Relaxed structures from a DFT study of interstitial P in As2Se3 (C2/m)

They can include metastable forms and reference structures, such as a clean host or a free molecule. Learned potentials proposed many of the starting structures, and made any amorphous part.

A periodic cell (As20PSe30, charge -3), relaxed in r2SCAN+rVV10:
51
Lattice="-0.8078 0 9.4708 6.8407 -9.333 0.0162 6.8407 9.333 0.0162" pbc="T T T"
Se 5.108 -5.612 0.102
Se 5.121 -1.868 0.14
Se 11.898 0 0.355
Se 5.063 1.85 0.374
Se 5.02 5.619 0.433
As 2.714 -1.872 1.037
As 9.547 3.741 1.073
As 9.233 0.138 1.348
As 2.411 1.694 1.311
As 9.575 -3.756 1.591
Se 6.992 -7.658 2.504
Se 7.005 0.2 2.54
Se 7.226 -3.794 2.81
Se 7.118 3.88 2.762
Se 7.079 7.353 2.787
Se 10.303 -1.796 3.032
Se 3.53 3.65 3.001
Se 3.946 -3.714 3.185
Se 3.353 -0.021 3.268
Se 10.22 1.906 3.254
As 1.041 -0.016 3.971
As 7.918 1.92 3.987
As 8.317 -5.466 4.322
As 8.253 -2.053 4.324
As 8.052 5.626 4.376
As 4.558 -5.47 4.839
As 4.52 -1.973 4.828
As 5.675 5.605 5.176
P 9.511 -3.736 5.405
As 11.725 -0.104 5.477
As 4.973 1.98 5.509
Se 2.492 -1.834 6.145
Se 9.441 -0.127 6.204
Se 2.679 1.988 6.215
Se 9.354 3.722 6.152
Se 5.584 -3.715 6.366
Se 5.777 -7.627 6.809
Se 5.873 3.832 6.85
Se 5.831 7.397 6.819
Se 5.852 0.157 6.856
Se 8.465 -3.761 7.338
As 3.353 -3.734 7.702
As 3.736 0.118 8.219
As 10.512 1.742 8.213
As 3.178 3.715 8.338
As 10.008 -1.867 8.376
Se 7.856 5.614 9.011
Se 0.993 -0.148 9.11
Se 7.816 2.026 9.151
Se 7.708 -5.868 9.277
Se 7.689 -1.644 9.306

A periodic cell (As20PSe30, charge -1), relaxed in r2SCAN+rVV10:
51
Lattice="-0.8078 0 9.4708 6.8407 -9.333 0.0162 6.8407 9.333 0.0162" pbc="T T T"
Se 5.319 5.644 0.133
Se 5.058 -5.588 0.265
Se 5.109 -1.749 0.29
Se 11.967 0.086 0.338
Se 5.037 1.964 0.387
As 9.445 -3.624 1.345
As 2.759 -1.803 1.258
As 9.685 0.089 1.264
As 2.739 1.96 1.33
As 9.591 3.792 1.258
P 7.271 -2.972 2.078
Se 7.025 3.753 2.623
Se 7.053 7.462 2.598
Se 7.108 0.236 2.694
Se 7.074 -7.694 2.86
Se 6.352 -4.651 3.115
Se 3.508 -0.003 3.191
Se 10.333 1.983 3.23
Se 3.331 -3.686 3.273
Se 10.341 -1.741 3.26
Se 3.208 3.814 3.288
As 8.027 -1.698 3.899
As 7.898 5.604 3.976
As 1.262 -0.186 4.069
As 8.067 2 4.062
As 7.985 -6.007 4.407
As 11.607 0.066 5.301
As 4.835 5.631 5.329
As 4.91 -1.847 5.431
As 4.787 1.865 5.366
As 4.725 -5.555 5.476
Se 2.679 -1.845 6.317
Se 9.428 0.05 6.28
Se 2.579 1.823 6.317
Se 9.496 -3.645 6.357
Se 9.363 3.8 6.416
Se 5.887 7.515 6.55
Se 5.833 0.062 6.745
Se 5.803 3.728 6.676
Se 5.759 -7.434 6.758
Se 5.828 -3.712 6.811
As 3.349 0.045 8.145
As 10.179 1.897 8.089
As 3.438 -3.671 8.198
As 10.414 -1.89 8.185
As 3.473 3.88 8.221
Se 8.073 -1.782 9.1
Se 1.038 0.058 9.138
Se 7.903 -5.476 9.238
Se 7.881 1.908 9.169
Se 7.927 5.671 9.167

A periodic cell (As20PSe30, charge +1), relaxed in r2SCAN+rVV10:
51
Lattice="-0.8078 0 9.4708 6.8407 -9.333 0.0162 6.8407 9.333 0.0162" pbc="T T T"
P 2.422 -0.004 0.112
Se 5.01 -5.659 0.323
Se 5.259 -1.932 0.312
Se 5.26 1.933 0.311
Se 5.012 5.656 0.324
Se 11.709 -0.003 0.381
As 9.542 -3.735 1.298
As 9.385 -0.003 1.313
As 9.542 3.73 1.298
As 2.921 -1.957 1.42
As 2.922 1.948 1.424
Se 7.272 -7.505 2.663
Se 7.267 7.501 2.662
Se 7.061 -3.821 2.794
Se 7.011 -0.002 2.77
Se 7.057 3.817 2.786
Se 10.21 -1.851 3.184
Se 10.204 1.847 3.185
Se 3.549 -3.799 3.337
Se 3.555 3.795 3.342
Se 3.587 -0.002 3.375
As 7.999 -1.911 4.126
As 1.304 -0.001 4.086
As 7.991 1.901 4.12
As 8.104 5.614 4.149
As 8.113 -5.617 4.156
As 4.593 -5.568 5.22
As 4.598 5.568 5.226
As 11.566 -0.003 5.344
As 4.848 -1.907 5.418
As 4.842 1.905 5.416
Se 9.27 -3.779 6.325
Se 9.336 -0.001 6.293
Se 9.271 3.777 6.33
Se 2.666 -1.813 6.432
Se 2.662 1.809 6.437
Se 5.658 -7.403 6.618
Se 5.661 7.406 6.629
Se 5.76 -3.846 6.688
Se 5.758 3.842 6.69
Se 5.867 -0.001 6.814
As 3.408 -3.731 8.149
As 10.155 -1.875 8.16
As 10.153 1.873 8.157
As 3.408 3.723 8.154
As 3.689 -0.003 8.262
Se -0.094 0.018 8.396
Se 7.925 -5.749 9.24
Se 7.802 -1.933 9.178
Se 7.803 1.925 9.175
Se 7.925 5.741 9.235

A periodic cell (As20PSe30, charge +3), relaxed in r2SCAN+rVV10:
51
Lattice="-0.8078 0 9.4708 6.8407 -9.333 0.0162 6.8407 9.333 0.0162" pbc="T T T"
Se 4.963 -1.865 0.055
Se 8.402 -1.87 0.066
Se 5.015 -5.544 0.22
Se 5.017 1.813 0.219
Se 5.053 5.581 0.335
Se 11.893 0.021 0.352
As 2.661 1.781 1.239
As 2.596 -1.865 1.263
As 9.501 3.819 1.255
As 9.592 -3.868 1.513
As 9.591 0.136 1.512
P 6.833 -1.87 1.669
Se 7.097 7.467 2.543
Se 7.167 -7.462 2.744
Se 7.167 3.73 2.743
Se 7.205 -3.76 2.995
Se 7.202 0.024 2.991
Se 3.459 -3.714 3.111
Se 3.459 -0.021 3.112
Se 10.478 1.943 3.182
Se 3.641 3.655 3.167
Se 10.483 -1.866 3.254
As 1.207 -0.057 3.983
As 8.049 5.659 3.999
As 8.334 -5.833 4.269
As 8.33 2.099 4.267
As 8.458 -1.867 4.521
As 4.755 -1.868 5.295
As 4.829 -5.558 5.362
As 11.667 0.07 5.404
As 4.833 1.825 5.361
As 4.827 5.53 5.386
Se 9.436 -3.763 6.241
Se 2.515 -1.867 6.177
Se 9.434 0.032 6.241
Se 2.51 1.84 6.194
Se 9.347 3.76 6.211
Se 5.785 -7.399 6.724
Se 5.719 -3.703 6.733
Se 5.721 -0.032 6.732
Se 5.788 3.668 6.723
Se 5.652 7.467 6.932
As 3.243 -3.749 8.007
As 3.245 0.014 8.005
As 3.355 3.676 8.243
As 10.379 -1.867 8.251
As 10.195 1.921 8.26
Se 0.936 0.024 9.123
Se 7.776 5.576 9.138
Se 7.877 -5.582 9.24
Se 7.875 1.847 9.24

A periodic cell (As20PSe30, charge +5), relaxed in r2SCAN+rVV10:
51
Lattice="-0.8078 0 9.4708 6.8407 -9.333 0.0162 6.8407 9.333 0.0162" pbc="T T T"
Se 4.951 -1.867 0.134
Se 5.082 -5.521 0.233
Se 5.085 1.783 0.235
Se 11.87 0.071 0.374
Se 5.032 5.538 0.36
As 2.559 -1.863 1.233
As 9.553 -4.155 1.258
As 9.552 0.42 1.262
As 2.67 1.685 1.282
As 9.511 3.915 1.298
P 7.875 -1.871 2.158
Se 6.89 -3.771 2.645
Se 7.065 7.472 2.611
Se 7.187 -7.493 2.728
Se 6.875 0.003 2.67
Se 7.188 3.767 2.733
Se 10.376 1.925 3.124
Se 3.533 3.674 3.107
Se 3.453 -3.688 3.174
Se 3.448 -0.041 3.175
Se 9.899 -1.872 3.265
As 1.192 -0.075 4.038
As 8.036 5.684 4.052
As 8.249 -5.805 4.226
As 8.259 2.09 4.24
As 8.428 -1.868 5.194
As 4.839 -5.559 5.258
As 4.759 -1.866 5.265
As 4.845 1.827 5.266
As 11.714 -0.052 5.492
As 4.876 5.652 5.476
Se 2.566 1.917 6.117
Se 9.396 3.686 6.123
Se 2.543 -1.865 6.242
Se 9.402 -3.771 6.314
Se 9.399 0.037 6.312
Se 5.818 -7.467 6.672
Se 5.711 -3.734 6.686
Se 5.716 -0.003 6.69
Se 5.823 3.735 6.674
Se 5.726 7.467 6.999
As 3.316 -3.639 8.076
As 3.319 -0.089 8.071
As 10.281 2.085 8.191
As 3.444 3.505 8.173
As 10.283 -1.869 8.481
Se 7.888 -5.771 9.099
Se 0.951 -0.029 9.132
Se 7.883 2.035 9.105
Se 7.791 5.631 9.15
Se 7.637 -1.872 9.398

A periodic cell (As20PSe30, charge -2, atomic moments summing to 0.6 μB), relaxed in r2SCAN+rVV10:
51
Lattice="-0.8078 0 9.4708 6.8407 -9.333 0.0162 6.8407 9.333 0.0162" pbc="T T T"
Se 5.102 -5.576 0.146
Se 5.103 -1.888 0.146
Se 11.922 0.041 0.3
Se 5.083 1.824 0.284
Se 4.997 5.602 0.43
As 2.757 -1.924 1.2
As 9.598 3.791 1.211
As 2.487 1.757 1.346
As 9.328 0.101 1.366
As 9.564 -3.737 1.481
Se 7.087 -7.664 2.514
Se 7.088 0.198 2.516
Se 7.195 3.818 2.711
Se 7.192 7.382 2.71
Se 7.153 -3.736 2.866
Se 10.367 -1.81 2.995
Se 3.534 3.678 2.976
Se 3.726 -3.732 3.139
Se 3.434 0 3.323
Se 10.281 1.865 3.335
As 1.125 -0.005 4.011
As 7.973 1.873 4.027
As 8.121 5.601 4.2
As 8.319 -5.438 4.294
As 8.307 -2.029 4.29
As 4.554 -5.644 5.046
As 4.539 -1.838 5.034
As 5.56 5.597 5.194
P 9.538 -3.73 5.346
As 11.678 -0.056 5.408
As 4.852 1.92 5.397
Se 2.45 -1.834 6.195
Se 2.596 1.992 6.241
Se 9.297 3.699 6.209
Se 9.427 -0.119 6.261
Se 5.508 -3.734 6.469
Se 5.752 -7.495 6.579
Se 5.751 0.028 6.587
Se 5.846 3.806 6.793
Se 5.835 7.395 6.789
Se 8.475 -3.734 7.257
As 3.353 -3.734 7.82
As 3.487 0.05 8.235
As 10.045 -1.835 8.323
As 10.321 1.813 8.251
As 3.208 3.698 8.304
Se 1.067 -0.115 9.097
Se 7.911 1.983 9.111
Se 7.827 5.602 9.22
Se 7.743 -5.839 9.296
Se 7.739 -1.632 9.299

A periodic cell (As20PSe30, atomic moments summing to 0.7 μB), relaxed in r2SCAN+rVV10:
51
Lattice="-0.8078 0 9.4708 6.8407 -9.333 0.0162 6.8407 9.333 0.0162" pbc="T T T"
P 2.432 -0.004 0.083
Se 5.011 -5.661 0.336
Se 5.242 -1.944 0.335
Se 5.246 1.942 0.332
Se 5.013 5.658 0.335
Se 11.637 -0.005 0.445
As 9.544 -3.738 1.309
As 9.359 -0.006 1.296
As 9.543 3.731 1.308
As 2.904 -1.943 1.421
As 2.911 1.934 1.425
Se 7.248 -7.505 2.675
Se 7.241 7.503 2.674
Se 7.044 -3.822 2.775
Se 6.911 -0.004 2.829
Se 7.04 3.816 2.768
Se 10.169 -1.837 3.175
Se 10.166 1.832 3.177
Se 3.527 -3.812 3.325
Se 3.536 3.811 3.332
Se 3.565 -0.003 3.396
As 8.101 -5.611 4.14
As 7.957 -1.893 4.117
As 1.284 0 4.096
As 7.951 1.882 4.113
As 8.089 5.608 4.13
As 4.621 -5.564 5.226
As 4.635 5.564 5.24
As 11.627 -0.006 5.335
As 4.886 -1.877 5.425
As 4.882 1.875 5.425
Se 9.307 -3.765 6.341
Se 9.387 -0.001 6.261
Se 9.302 3.762 6.347
Se 2.691 -1.818 6.425
Se 2.69 1.813 6.428
Se 5.72 -7.403 6.592
Se 5.722 7.41 6.622
Se 5.775 -3.844 6.697
Se 5.982 -0.002 6.718
Se 5.776 3.837 6.703
As 3.407 -3.715 8.155
As 10.161 -1.888 8.162
As 10.159 1.885 8.158
As 3.407 3.707 8.16
As 3.662 -0.003 8.28
Se -0.16 0.035 8.458
Se 7.818 -1.954 9.135
Se 7.822 1.944 9.13
Se 7.925 -5.765 9.236
Se 7.924 5.756 9.23

A periodic cell (As20PSe30, charge +2, atomic moments summing to 0.6 μB), relaxed in r2SCAN+rVV10:
51
Lattice="-0.8078 0 9.4708 6.8407 -9.333 0.0162 6.8407 9.333 0.0162" pbc="T T T"
Se 4.988 -1.823 0.05
Se 5.034 -5.558 0.266
Se 11.919 0.004 0.335
Se 5.022 1.83 0.26
Se 5.097 5.584 0.319
As 2.582 -1.857 1.322
As 2.676 1.823 1.28
As 9.529 3.784 1.293
P 6.718 -1.915 1.396
As 9.617 -3.83 1.489
As 9.574 0.068 1.472
Se 7.125 7.467 2.573
Se 7.154 -7.435 2.771
Se 7.154 3.709 2.75
Se 7.239 -3.813 2.931
Se 7.204 0.019 2.887
Se 3.454 -3.714 3.148
Se 10.415 -1.869 3.236
Se 3.447 -0.013 3.151
Se 3.637 3.685 3.2
Se 10.445 1.909 3.25
As 1.209 -0.012 4.025
As 8.056 5.615 4.034
As 8.296 -5.747 4.29
As 8.281 -1.884 4.331
As 8.242 2.013 4.26
As 4.829 -5.567 5.379
As 4.769 -1.867 5.352
As 11.619 0.118 5.362
As 4.844 1.839 5.384
As 4.81 5.51 5.367
Se 2.54 -1.869 6.234
Se 2.52 1.859 6.232
Se 9.447 -3.768 6.265
Se 9.433 0.039 6.285
Se 9.362 3.745 6.266
Se 5.804 -7.408 6.722
Se 5.807 3.675 6.739
Se 5.743 -3.708 6.759
Se 5.73 -0.013 6.766
Se 5.664 7.47 6.884
As 3.267 -3.844 8.018
As 3.244 0.115 8.011
As 10.403 -1.859 8.198
As 3.366 3.726 8.246
As 10.202 1.875 8.258
Se 7.89 -5.57 9.236
Se 0.951 0.043 9.16
Se 7.887 1.844 9.235
Se 7.812 5.56 9.176
Se 7.689 -1.859 9.422

A periodic cell (As20PSe30, charge +4, atomic moments summing to 0.7 μB), relaxed in r2SCAN+rVV10:
51
Lattice="-0.8078 0 9.4708 6.8407 -9.333 0.0162 6.8407 9.333 0.0162" pbc="T T T"
Se 5.061 -1.865 0.128
Se 5.027 -5.596 0.219
Se 5.028 1.865 0.22
Se 5.03 5.599 0.346
Se 11.871 0.003 0.36
As 2.663 1.79 1.239
As 2.647 -1.865 1.329
As 9.506 3.813 1.255
As 9.572 -3.85 1.481
As 9.57 0.119 1.478
P 6.852 -1.869 1.568
Se 7.157 7.467 2.576
Se 7.159 -7.509 2.734
Se 7.158 3.776 2.733
Se 7.149 -3.714 2.949
Se 7.146 -0.024 2.946
Se 3.497 -3.722 3.15
Se 10.454 -1.867 3.24
Se 3.495 -0.01 3.152
Se 10.4 1.894 3.192
Se 3.561 3.703 3.177
As 1.25 -0.053 4.021
As 8.092 5.653 4.035
As 8.246 -5.834 4.214
As 8.244 2.102 4.21
As 8.472 -1.87 4.554
As 4.74 -1.866 5.29
As 4.81 -5.588 5.367
As 11.664 0.055 5.399
As 4.81 1.855 5.367
As 4.825 5.545 5.381
Se 9.423 -3.756 6.227
Se 9.422 0.023 6.229
Se 2.502 1.863 6.242
Se 2.531 -1.867 6.252
Se 9.341 3.738 6.255
Se 5.771 -7.425 6.739
Se 5.739 -3.733 6.694
Se 5.739 -0.001 6.694
Se 5.772 3.692 6.738
Se 5.66 7.466 6.936
As 3.283 -3.824 7.992
As 3.283 0.091 7.993
As 10.378 -1.867 8.225
As 10.2 1.898 8.272
As 3.361 3.7 8.256
Se 1 -0.002 9.137
Se 7.864 -5.585 9.246
Se 7.863 1.852 9.247
Se 7.841 5.602 9.153
Se 7.617 -1.872 9.431

A periodic cell (As20PSe30, charge -3), relaxed in r2SCAN+rVV10:
51
Lattice="-0.8078 0 9.4708 6.8407 -9.333 0.0162 6.8407 9.333 0.0162" pbc="T T T"
Se 5.138 -1.771 0.122
Se 5.153 -5.646 0.181
Se 5.04 5.595 0.246
Se 11.908 -0.077 0.302
Se 5.034 1.843 0.332
As 8.792 -3.695 0.887
As 2.42 -1.926 1.223
P 6.532 -3.646 1.348
As 9.573 3.518 1.381
As 9.684 0.032 1.502
As 2.782 1.904 1.583
Se 7.08 3.649 2.517
Se 7.139 7.347 2.555
Se 7.117 -0.171 2.827
Se 7.259 -7.341 2.977
Se 10.437 1.827 2.973
Se 3.406 -3.846 3.233
Se 10.36 -1.883 3.211
Se 3.582 0.05 3.208
Se 3.601 3.771 3.157
Se 6.928 -3.702 3.473
As 7.981 5.55 3.931
As 7.406 1.841 4.161
As 8.396 -5.727 4.481
As 8.344 -1.662 4.479
As 1.538 0.25 4.519
As 5.027 1.922 5.019
As 11.57 0.016 5.269
As 4.979 5.634 5.264
As 4.733 -5.586 5.391
As 4.813 -1.85 5.36
Se 9.621 -3.747 6.197
Se 2.569 -1.857 6.194
Se 2.224 1.819 6.243
Se 9.341 0.058 6.256
Se 9.372 3.715 6.313
Se 5.973 3.721 6.499
Se 5.92 7.586 6.535
Se 5.751 0.073 6.593
Se 5.646 -7.508 6.716
Se 5.779 -3.746 6.741
As 3.149 0.02 8.119
As 10.093 1.897 8.089
As 3.363 -3.711 8.247
As 10.303 -1.918 8.227
As 3.501 3.781 8.292
Se 7.883 -1.882 8.775
Se 7.934 -5.683 8.929
Se 7.833 5.634 9.117
Se 7.805 1.808 9.212
Se 0.905 -0.019 9.265

A periodic cell (As20PSe30, charge +4, net moment 1 μB), relaxed in HSE06:
51
Lattice="-0.8078 0 9.4708 6.8407 -9.333 0.0162 6.8407 9.333 0.0162" pbc="T T T"
Se 5.104 -1.864 0.14
Se 5.039 -5.673 0.184
Se 5.04 1.941 0.183
Se 4.988 5.625 0.342
Se 11.827 -0.024 0.357
As 2.682 1.778 1.223
As 9.527 3.826 1.241
As 2.768 -1.864 1.358
As 9.477 -3.843 1.566
P 6.857 -1.867 1.602
As 9.475 0.117 1.559
Se 7.236 7.467 2.566
Se 7.228 -7.576 2.704
Se 7.226 3.844 2.704
Se 7.146 -3.762 2.9
Se 7.139 0.026 2.894
Se 3.556 -3.706 3.152
Se 10.431 -1.867 3.242
Se 3.556 -0.028 3.154
Se 10.387 1.905 3.198
Se 3.55 3.693 3.187
As 1.318 -0.085 4.005
As 8.158 5.687 4.02
As 8.245 -5.881 4.184
As 8.243 2.148 4.179
As 8.548 -1.871 4.687
As 4.781 -1.868 5.298
As 4.768 5.551 5.345
As 4.762 -5.605 5.362
As 11.611 0.046 5.368
As 4.761 1.87 5.36
Se 9.352 -3.751 6.152
Se 9.354 0.018 6.154
Se 2.482 1.83 6.235
Se 2.597 -1.868 6.295
Se 9.323 3.768 6.252
Se 5.696 -7.464 6.71
Se 5.752 -3.768 6.655
Se 5.752 0.032 6.655
Se 5.695 3.732 6.704
Se 5.569 7.465 6.896
As 3.3 -3.854 7.973
As 3.303 0.122 7.972
As 10.369 -1.867 8.306
As 10.153 1.858 8.322
As 3.312 3.742 8.309
Se 1.076 -0.014 9.14
Se 7.917 5.615 9.155
Se 7.844 -5.615 9.317
Se 7.843 1.882 9.316
Se 7.623 -1.872 9.485

A periodic cell (As20PSe30, charge +3), relaxed in HSE06:
51
Lattice="-0.8078 0 9.4708 6.8407 -9.333 0.0162 6.8407 9.333 0.0162" pbc="T T T"
Se 8.398 -1.87 0.099
Se 4.988 -5.572 0.197
Se 4.99 1.841 0.195
Se 11.912 0.002 0.327
Se 5.073 5.601 0.313
As 2.571 -1.865 1.231
As 2.645 1.775 1.249
As 9.486 3.827 1.268
As 9.496 -3.844 1.618
As 9.491 0.114 1.614
P 6.853 -1.869 1.73
Se 7.126 7.467 2.533
Se 7.215 -7.489 2.761
Se 7.214 3.756 2.763
Se 7.284 -3.762 2.959
Se 7.279 0.026 2.954
Se 3.474 -3.684 3.061
Se 3.475 -0.051 3.064
Se 10.473 1.945 3.174
Se 3.637 3.654 3.159
Se 10.459 -1.866 3.284
As 1.255 -0.071 3.964
As 8.094 5.672 3.979
As 8.399 -5.901 4.323
As 8.397 2.169 4.325
As 8.585 -1.87 4.726
As 4.804 -5.558 5.319
As 4.754 -1.868 5.294
As 4.805 1.823 5.317
As 11.677 0.062 5.376
As 4.836 5.537 5.356
Se 2.499 1.83 6.101
Se 9.339 3.771 6.117
Se 9.435 -3.774 6.194
Se 2.523 -1.867 6.175
Se 9.435 0.04 6.194
Se 5.742 -7.396 6.672
Se 5.685 -3.713 6.699
Se 5.686 -0.023 6.696
Se 5.744 3.664 6.668
Se 5.621 7.466 6.885
As 3.208 -3.73 8.002
As 3.206 -0.004 7.997
As 10.424 -1.867 8.331
As 10.168 1.869 8.365
As 3.329 3.729 8.35
Se 0.937 0.041 9.117
Se 7.777 5.561 9.135
Se 7.879 -5.563 9.303
Se 7.876 1.827 9.303
Se 4.091 -1.863 9.439

A periodic cell (As20PSe30, charge +2, net moment 1 μB), relaxed in HSE06:
51
Lattice="-0.8078 0 9.4708 6.8407 -9.333 0.0162 6.8407 9.333 0.0162" pbc="T T T"
Se 4.996 -1.811 0.033
Se 5.019 -5.563 0.234
Se 5.005 1.836 0.225
Se 11.886 -0.021 0.289
Se 5.065 5.604 0.275
As 2.613 -1.855 1.344
As 2.696 1.813 1.278
As 9.553 3.797 1.291
P 6.71 -1.915 1.414
As 9.623 -3.831 1.504
As 9.573 0.06 1.481
Se 7.17 7.467 2.579
Se 7.196 -7.436 2.782
Se 7.195 3.713 2.76
Se 7.239 0.015 2.91
Se 7.274 -3.821 2.953
Se 3.475 -3.719 3.154
Se 10.426 -1.869 3.246
Se 3.467 -0.008 3.155
Se 3.651 3.698 3.196
Se 10.454 1.896 3.258
As 1.242 -0.009 4.017
As 8.09 5.613 4.026
As 8.332 -5.76 4.286
As 8.306 -1.893 4.316
As 8.271 2.021 4.254
As 4.791 -5.559 5.378
As 4.756 -1.865 5.37
As 11.592 0.123 5.364
As 4.802 1.835 5.387
As 4.788 5.513 5.378
Se 9.432 -3.779 6.241
Se 2.535 -1.87 6.234
Se 2.513 1.844 6.227
Se 9.419 0.051 6.268
Se 9.36 3.761 6.268
Se 5.771 -7.398 6.696
Se 5.773 3.668 6.72
Se 5.713 -3.714 6.75
Se 5.698 -0.006 6.759
Se 5.604 7.467 6.895
As 3.26 -3.844 8.01
As 3.232 0.119 7.999
As 10.376 -1.859 8.176
As 3.342 3.73 8.248
As 10.178 1.87 8.255
Se 0.978 0.03 9.195
Se 7.841 5.569 9.209
Se 7.898 -5.569 9.266
Se 7.899 1.844 9.262
Se 7.665 -1.852 9.459

A periodic cell (As20PSe30, charge +1), relaxed in HSE06:
51
Lattice="-0.8078 0 9.4708 6.8407 -9.333 0.0162 6.8407 9.333 0.0162" pbc="T T T"
P 2.42 -0.004 0.136
Se 4.994 -5.664 0.299
Se 5.255 -1.916 0.263
Se 11.726 -0.003 0.347
Se 5.256 1.917 0.259
Se 4.996 5.661 0.298
As 9.567 -3.713 1.296
As 9.443 -0.003 1.325
As 9.567 3.71 1.297
As 2.951 -1.972 1.405
As 2.95 1.964 1.41
Se 7.311 -7.49 2.663
Se 7.307 7.487 2.662
Se 7.085 -3.809 2.81
Se 7.04 -0.002 2.797
Se 7.082 3.804 2.804
Se 10.227 -1.856 3.202
Se 10.223 1.853 3.201
Se 3.563 -3.803 3.36
Se 3.589 -0.003 3.377
Se 3.567 3.799 3.365
As 8.13 -5.615 4.142
As 8.024 -1.9 4.118
As 1.322 -0.002 4.066
As 8.018 1.893 4.113
As 8.124 5.612 4.135
As 4.57 -5.564 5.245
As 4.573 5.564 5.25
As 4.786 -1.928 5.39
As 11.518 -0.002 5.379
As 4.781 1.927 5.388
Se 9.307 0 6.31
Se 9.263 -3.781 6.352
Se 2.634 -1.826 6.428
Se 2.631 1.821 6.432
Se 9.264 3.78 6.358
Se 5.625 -7.405 6.63
Se 5.626 7.407 6.639
Se 5.722 -3.835 6.665
Se 5.72 3.831 6.666
Se 5.768 -0.002 6.81
As 3.382 -3.73 8.126
As 3.382 3.721 8.129
As 10.151 -1.879 8.155
As 3.69 -0.002 8.245
As 10.149 1.876 8.153
Se -0.04 0.013 8.374
Se 7.833 -1.919 9.223
Se 7.834 1.911 9.221
Se 7.946 -5.749 9.26
Se 7.946 5.741 9.256

A periodic cell (As20PSe30, net moment 1 μB), relaxed in HSE06:
51
Lattice="-0.8078 0 9.4708 6.8407 -9.333 0.0162 6.8407 9.333 0.0162" pbc="T T T"
P 2.433 -0.004 0.102
Se 4.991 -5.663 0.324
Se 5.217 -1.923 0.297
Se 5.221 1.921 0.293
Se 4.993 5.661 0.322
Se 11.642 -0.005 0.421
As 9.562 -3.727 1.308
As 9.387 -0.007 1.299
As 9.561 3.722 1.308
As 2.919 -1.953 1.421
As 2.925 1.944 1.425
Se 7.282 -7.491 2.677
Se 7.274 7.49 2.676
Se 7.066 -3.811 2.8
Se 7.061 3.804 2.793
Se 6.931 -0.004 2.87
Se 10.169 -1.838 3.179
Se 10.166 1.834 3.18
Se 3.533 -3.833 3.337
Se 3.543 3.831 3.344
Se 3.574 -0.003 3.403
As 8.123 -5.606 4.128
As 7.976 -1.89 4.123
As 1.299 -0.001 4.079
As 7.972 1.881 4.12
As 8.112 5.603 4.12
As 4.614 -5.559 5.237
As 4.626 5.561 5.252
As 4.853 -1.886 5.415
As 11.59 -0.005 5.36
As 4.851 1.883 5.415
Se 9.367 0.001 6.274
Se 9.318 -3.761 6.357
Se 2.676 -1.834 6.415
Se 2.675 1.828 6.418
Se 9.315 3.758 6.363
Se 5.69 -7.401 6.597
Se 5.69 7.409 6.627
Se 5.75 -3.836 6.67
Se 5.919 -0.002 6.697
Se 5.752 3.829 6.676
As 3.394 -3.705 8.142
As 3.394 3.696 8.146
As 10.144 -1.898 8.161
As 10.142 1.895 8.158
As 3.64 -0.004 8.254
Se -0.131 0.034 8.434
Se 7.842 -1.947 9.166
Se 7.846 1.936 9.159
Se 7.953 5.763 9.245
Se 7.955 -5.771 9.25

A periodic cell (As20PSe30, charge -1), relaxed in HSE06:
51
Lattice="-0.8078 0 9.4708 6.8407 -9.333 0.0162 6.8407 9.333 0.0162" pbc="T T T"
Se 5.321 5.643 0.088
Se 5.037 -5.578 0.253
Se 5.067 -1.769 0.277
Se 11.955 0.079 0.304
Se 5.01 1.975 0.376
As 2.768 -1.807 1.264
As 9.704 0.087 1.268
As 2.749 1.965 1.344
As 9.603 3.796 1.263
As 9.462 -3.613 1.359
P 7.309 -2.957 2.084
Se 7.046 3.765 2.641
Se 7.078 7.458 2.603
Se 7.129 0.238 2.692
Se 7.079 -7.719 2.895
Se 6.395 -4.645 3.111
Se 3.501 0.003 3.182
Se 10.33 1.979 3.228
Se 3.345 -3.695 3.276
Se 10.34 -1.717 3.286
Se 3.195 3.818 3.301
As 8.037 -1.683 3.91
As 7.915 5.615 3.979
As 1.279 -0.2 4.071
As 8.082 2.008 4.052
As 7.977 -6.015 4.392
As 11.585 0.068 5.306
As 4.803 5.629 5.328
As 4.891 -1.859 5.44
As 4.767 1.857 5.364
As 4.721 -5.559 5.479
Se 2.676 -1.835 6.336
Se 9.423 0.067 6.287
Se 2.577 1.81 6.311
Se 9.484 -3.643 6.358
Se 9.364 3.802 6.424
Se 5.855 7.516 6.517
Se 5.744 -7.432 6.729
Se 5.819 0.053 6.719
Se 5.766 3.727 6.66
Se 5.803 -3.722 6.802
As 3.34 0.042 8.133
As 10.176 1.895 8.077
As 3.416 -3.679 8.195
As 10.399 -1.903 8.175
As 3.457 3.893 8.219
Se 8.097 -1.799 9.127
Se 1.074 0.05 9.155
Se 7.92 1.905 9.179
Se 7.945 5.665 9.184
Se 7.932 -5.449 9.27

A periodic cell (As20PSe30, charge -2, net moment 1 μB), relaxed in HSE06:
51
Lattice="-0.8078 0 9.4708 6.8407 -9.333 0.0162 6.8407 9.333 0.0162" pbc="T T T"
Se 5.17 -5.656 0.075
Se 5.185 -1.818 0.077
Se 11.921 0.01 0.318
Se 5.085 1.861 0.31
Se 4.949 5.611 0.535
As 2.842 -1.913 0.95
As 9.679 3.784 0.965
As 9.221 0.243 1.295
As 2.38 1.614 1.278
As 9.64 -3.736 1.63
Se 7.052 -7.737 2.518
Se 7.047 0.268 2.511
Se 7.116 3.845 2.758
Se 7.123 7.353 2.753
Se 7.091 -3.738 2.977
Se 10.273 -1.818 3.048
Se 3.445 3.69 3.032
Se 3.693 -3.746 3.277
Se 3.399 -0.028 3.355
Se 10.235 1.886 3.368
As 1.101 -0.068 4.005
As 7.939 1.928 4.018
As 8.251 -5.437 4.346
As 8.236 -2.026 4.342
As 7.865 5.598 4.261
As 4.511 -5.539 4.821
As 4.502 -1.97 4.784
As 5.456 5.607 5.228
P 9.42 -3.726 5.456
As 11.77 -0.123 5.487
As 4.962 2.002 5.486
Se 2.568 -1.841 6.157
Se 2.705 2.057 6.235
Se 9.393 3.706 6.179
Se 9.52 -0.183 6.252
Se 5.558 -3.745 6.367
Se 5.8 -7.628 6.766
Se 5.822 0.185 6.801
Se 5.846 3.864 6.829
Se 5.845 7.36 6.818
Se 8.416 -3.736 7.396
As 3.458 -3.731 7.586
As 3.761 0.13 8.165
As 10.559 1.734 8.173
As 10.002 -1.798 8.385
As 3.158 3.653 8.362
Se 1.02 -0.198 9.106
Se 7.861 2.065 9.119
Se 7.895 5.605 9.065
Se 7.727 -5.959 9.273
Se 7.729 -1.523 9.278
